Relaxed structures: In2PdNi

Shear strain was applied to In2PdNi between [001] and [100]. The strain is the decrease of the right angle between them, in hundredths of a radian. Indices refer to the conventional cell of the ordered crystal (P4/mmm). On the cubic axes of the simpler crystal in which Ni and Pd aren't told apart, [001] is of the type <100> and [100] is of the type <110>. Only the atoms relaxed in the strained cells.

In2PdNi (P4/mmm), relaxed in rev-vdW-DF2 (VASP):
{"group": "P4/mmm", "cell": {"a": 4.544, "c": 3.211}, "sites": [["In", "2e", 0, 0.5, 0.5], ["Ni", "1a", 0, 0, 0], ["Pd", "1c", 0.5, 0.5, 0]]}

In2PdNi (P4/mmm), relaxed in r2SCAN+SOC (our DFT code):
{"group": "P4/mmm", "cell": {"a": 4.523, "c": 3.199}, "sites": [["In", "2e", 0, 0.5, 0.5], ["Ni", "1a", 0, 0, 0], ["Pd", "1c", 0.5, 0.5, 0]]}

In2PdNi (P4/mmm), relaxed in SCAN+rVV10 (VASP):
{"group": "P4/mmm", "cell": {"a": 4.475, "c": 3.206}, "sites": [["In", "2e", 0, 0.5, 0.5], ["Ni", "1a", 0, 0, 0], ["Pd", "1c", 0.5, 0.5, 0]]}

In2PdNi (P4/mmm), relaxed in HSE06 (our DFT code):
{"group": "P4/mmm", "cell": {"a": 4.541, "c": 3.183}, "sites": [["In", "2e", 0, 0.5, 0.5], ["Ni", "1a", 0, 0, 0], ["Pd", "1c", 0.5, 0.5, 0]]}

In2PdNi (P4/mmm), relaxed in HSEsol (our DFT code):
{"group": "P4/mmm", "cell": {"a": 4.49, "c": 3.148}, "sites": [["In", "2e", 0, 0.5, 0.5], ["Ni", "1a", 0, 0, 0], ["Pd", "1c", 0.5, 0.5, 0]]}

In2PdNi (P4/mmm), relaxed in LDA (SIESTA):
{"group": "P4/mmm", "cell": {"a": 4.469, "c": 3.158}, "sites": [["In", "2e", 0, 0.5, 0.5], ["Ni", "1a", 0, 0, 0], ["Pd", "1c", 0.5, 0.5, 0]]}

In2PdNi (P4/mmm), +2.25% shear strain between [001] and [100], relaxed in r2SCAN (our DFT code):
{"group": "P2/m", "cell": {"a": 3.205, "b": 4.521, "c": 4.521, "beta": 91.29}, "sites": [["In", "1e", 0.5, 0.5, 0], ["In", "1g", 0.5, 0, 0.5], ["Ni", "1a", 0, 0, 0], ["Pd", "1f", 0, 0.5, 0.5]]}

In2PdNi (P4/mmm), +2.25% shear strain between [001] and [100], relaxed in PBEsol (our DFT code):
{"group": "P2/m", "cell": {"a": 3.189, "b": 4.496, "c": 4.496, "beta": 91.29}, "sites": [["In", "1e", 0.5, 0.5, 0], ["In", "1g", 0.5, 0, 0.5], ["Ni", "1a", 0, 0, 0], ["Pd", "1f", 0, 0.5, 0.5]]}

In2PdNi (P4/mmm), +2.25% shear strain between [001] and [100], relaxed in rev-vdW-DF2 (VASP):
{"group": "P2/m", "cell": {"a": 3.212, "b": 4.544, "c": 4.545, "beta": 91.29}, "sites": [["In", "1e", 0.5, 0.5, 0], ["In", "1g", 0.5, 0, 0.5], ["Ni", "1a", 0, 0, 0], ["Pd", "1f", 0, 0.5, 0.5]]}

In2PdNi (P4/mmm), +2.25% shear strain between [001] and [100], relaxed in r2SCAN+SOC (our DFT code):
{"group": "P2/m", "cell": {"a": 3.199, "b": 4.523, "c": 4.524, "beta": 91.29}, "sites": [["In", "1e", 0.5, 0.5, 0], ["In", "1g", 0.5, 0, 0.5], ["Ni", "1a", 0, 0, 0], ["Pd", "1f", 0, 0.5, 0.5]]}

In2PdNi (P4/mmm), +2.25% shear strain between [001] and [100], relaxed in SCAN+rVV10 (VASP):
{"group": "P2/m", "cell": {"a": 3.206, "b": 4.476, "c": 4.476, "beta": 91.29}, "sites": [["In", "1e", 0.5, 0.5, 0], ["In", "1g", 0.5, 0, 0.5], ["Ni", "1a", 0, 0, 0], ["Pd", "1f", 0, 0.5, 0.5]]}

In2PdNi (P4/mmm), +2.25% shear strain between [001] and [100], relaxed in HSE06 (our DFT code):
{"group": "P2/m", "cell": {"a": 3.183, "b": 4.541, "c": 4.541, "beta": 91.29}, "sites": [["In", "1e", 0.5, 0.5, 0], ["In", "1g", 0.5, 0, 0.5], ["Ni", "1a", 0, 0, 0], ["Pd", "1f", 0, 0.5, 0.5]]}

In2PdNi (P4/mmm), +2.25% shear strain between [001] and [100], relaxed in HSEsol (our DFT code):
{"group": "P2/m", "cell": {"a": 3.149, "b": 4.489, "c": 4.489, "beta": 91.29}, "sites": [["In", "1e", 0.5, 0.5, 0], ["In", "1g", 0.5, 0, 0.5], ["Ni", "1a", 0, 0, 0], ["Pd", "1f", 0, 0.5, 0.5]]}

In2PdNi (P4/mmm), +2.25% shear strain between [001] and [100], relaxed in LDA (SIESTA):
{"group": "P2/m", "cell": {"a": 3.158, "b": 4.469, "c": 4.469, "beta": 91.29}, "sites": [["In", "1e", 0.5, 0.5, 0], ["In", "1g", 0.5, 0, 0.5], ["Ni", "1a", 0, 0, 0], ["Pd", "1f", 0, 0.5, 0.5]]}

In2PdNi (P4/mmm), +4.5% shear strain between [001] and [100], relaxed in r2SCAN (our DFT code):
{"group": "P2/m", "cell": {"a": 3.205, "b": 4.521, "c": 4.522, "beta": 92.58}, "sites": [["In", "1e", 0.5, 0.5, 0], ["In", "1g", 0.5, 0, 0.5], ["Ni", "1a", 0, 0, 0], ["Pd", "1f", 0, 0.5, 0.5]]}

In2PdNi (P4/mmm), +4.5% shear strain between [001] and [100], relaxed in PBEsol (our DFT code):
{"group": "P2/m", "cell": {"a": 3.19, "b": 4.496, "c": 4.497, "beta": 92.58}, "sites": [["In", "1e", 0.5, 0.5, 0], ["In", "1g", 0.5, 0, 0.5], ["Ni", "1a", 0, 0, 0], ["Pd", "1f", 0, 0.5, 0.5]]}

In2PdNi (P4/mmm), +4.5% shear strain between [001] and [100], relaxed in rev-vdW-DF2 (VASP):
{"group": "P2/m", "cell": {"a": 3.212, "b": 4.544, "c": 4.545, "beta": 92.58}, "sites": [["In", "1e", 0.5, 0.5, 0], ["In", "1g", 0.5, 0, 0.5], ["Ni", "1a", 0, 0, 0], ["Pd", "1f", 0, 0.5, 0.5]]}

In2PdNi (P4/mmm), +4.5% shear strain between [001] and [100], relaxed in r2SCAN+SOC (our DFT code):
{"group": "P2/m", "cell": {"a": 3.2, "b": 4.523, "c": 4.525, "beta": 92.58}, "sites": [["In", "1e", 0.5, 0.5, 0], ["In", "1g", 0.5, 0, 0.5], ["Ni", "1a", 0, 0, 0], ["Pd", "1f", 0, 0.5, 0.5]]}

In2PdNi (P4/mmm), +4.5% shear strain between [001] and [100], relaxed in SCAN+rVV10 (VASP):
{"group": "P2/m", "cell": {"a": 3.206, "b": 4.476, "c": 4.477, "beta": 92.58}, "sites": [["In", "1e", 0.5, 0.5, 0], ["In", "1g", 0.5, 0, 0.5], ["Ni", "1a", 0, 0, 0], ["Pd", "1f", 0, 0.5, 0.5]]}

In2PdNi (P4/mmm), +4.5% shear strain between [001] and [100], relaxed in HSE06 (our DFT code):
{"group": "P2/m", "cell": {"a": 3.183, "b": 4.541, "c": 4.542, "beta": 92.58}, "sites": [["In", "1e", 0.5, 0.5, 0], ["In", "1g", 0.5, 0, 0.5], ["Ni", "1a", 0, 0, 0], ["Pd", "1f", 0, 0.5, 0.5]]}

In2PdNi (P4/mmm), +4.5% shear strain between [001] and [100], relaxed in HSEsol (our DFT code):
{"group": "P2/m", "cell": {"a": 3.15, "b": 4.489, "c": 4.49, "beta": 92.58}, "sites": [["In", "1e", 0.5, 0.5, 0], ["In", "1g", 0.5, 0, 0.5], ["Ni", "1a", 0, 0, 0], ["Pd", "1f", 0, 0.5, 0.5]]}

In2PdNi (P4/mmm), +4.5% shear strain between [001] and [100], relaxed in LDA (SIESTA):
{"group": "P2/m", "cell": {"a": 3.159, "b": 4.469, "c": 4.47, "beta": 92.58}, "sites": [["In", "1e", 0.5, 0.5, 0], ["In", "1g", 0.5, 0, 0.5], ["Ni", "1a", 0, 0, 0], ["Pd", "1f", 0, 0.5, 0.5]]}

In2PdNi (P4/mmm), +6.75% shear strain between [001] and [100], relaxed in r2SCAN (our DFT code):
{"group": "P2/m", "cell": {"a": 3.206, "b": 4.521, "c": 4.524, "beta": 93.87}, "sites": [["In", "1e", 0.5, 0.5, 0], ["In", "1g", 0.5, 0, 0.5], ["Ni", "1a", 0, 0, 0], ["Pd", "1f", 0, 0.5, 0.5]]}

In2PdNi (P4/mmm), +6.75% shear strain between [001] and [100], relaxed in PBEsol (our DFT code):
{"group": "P2/m", "cell": {"a": 3.191, "b": 4.496, "c": 4.498, "beta": 93.87}, "sites": [["In", "1e", 0.5, 0.5, 0], ["In", "1g", 0.5, 0, 0.5], ["Ni", "1a", 0, 0, 0], ["Pd", "1f", 0, 0.5, 0.5]]}

In2PdNi (P4/mmm), +6.75% shear strain between [001] and [100], relaxed in rev-vdW-DF2 (VASP):
{"group": "P2/m", "cell": {"a": 3.213, "b": 4.544, "c": 4.547, "beta": 93.87}, "sites": [["In", "1e", 0.5, 0.5, 0], ["In", "1g", 0.5, 0, 0.5], ["Ni", "1a", 0, 0, 0], ["Pd", "1f", 0, 0.5, 0.5]]}

In2PdNi (P4/mmm), +6.75% shear strain between [001] and [100], relaxed in r2SCAN+SOC (our DFT code):
{"group": "P2/m", "cell": {"a": 3.201, "b": 4.523, "c": 4.526, "beta": 93.87}, "sites": [["In", "1e", 0.5, 0.5, 0], ["In", "1g", 0.5, 0, 0.5], ["Ni", "1a", 0, 0, 0], ["Pd", "1f", 0, 0.5, 0.5]]}

In2PdNi (P4/mmm), +6.75% shear strain between [001] and [100], relaxed in SCAN+rVV10 (VASP):
{"group": "P2/m", "cell": {"a": 3.207, "b": 4.476, "c": 4.479, "beta": 93.87}, "sites": [["In", "1e", 0.5, 0.5, 0], ["In", "1g", 0.5, 0, 0.5], ["Ni", "1a", 0, 0, 0], ["Pd", "1f", 0, 0.5, 0.5]]}

In2PdNi (P4/mmm), +6.75% shear strain between [001] and [100], relaxed in HSE06 (our DFT code):
{"group": "P2/m", "cell": {"a": 3.184, "b": 4.541, "c": 4.544, "beta": 93.87}, "sites": [["In", "1e", 0.5, 0.5, 0], ["In", "1g", 0.5, 0, 0.5], ["Ni", "1a", 0, 0, 0], ["Pd", "1f", 0, 0.5, 0.5]]}

In2PdNi (P4/mmm), +6.75% shear strain between [001] and [100], relaxed in HSEsol (our DFT code):
{"group": "P2/m", "cell": {"a": 3.151, "b": 4.489, "c": 4.491, "beta": 93.87}, "sites": [["In", "1e", 0.5, 0.5, 0], ["In", "1g", 0.5, 0, 0.5], ["Ni", "1a", 0, 0, 0], ["Pd", "1f", 0, 0.5, 0.5]]}

In2PdNi (P4/mmm), +6.75% shear strain between [001] and [100], relaxed in LDA (SIESTA):
{"group": "P2/m", "cell": {"a": 3.16, "b": 4.469, "c": 4.472, "beta": 93.87}, "sites": [["In", "1e", 0.5, 0.5, 0], ["In", "1g", 0.5, 0, 0.5], ["Ni", "1a", 0, 0, 0], ["Pd", "1f", 0, 0.5, 0.5]]}
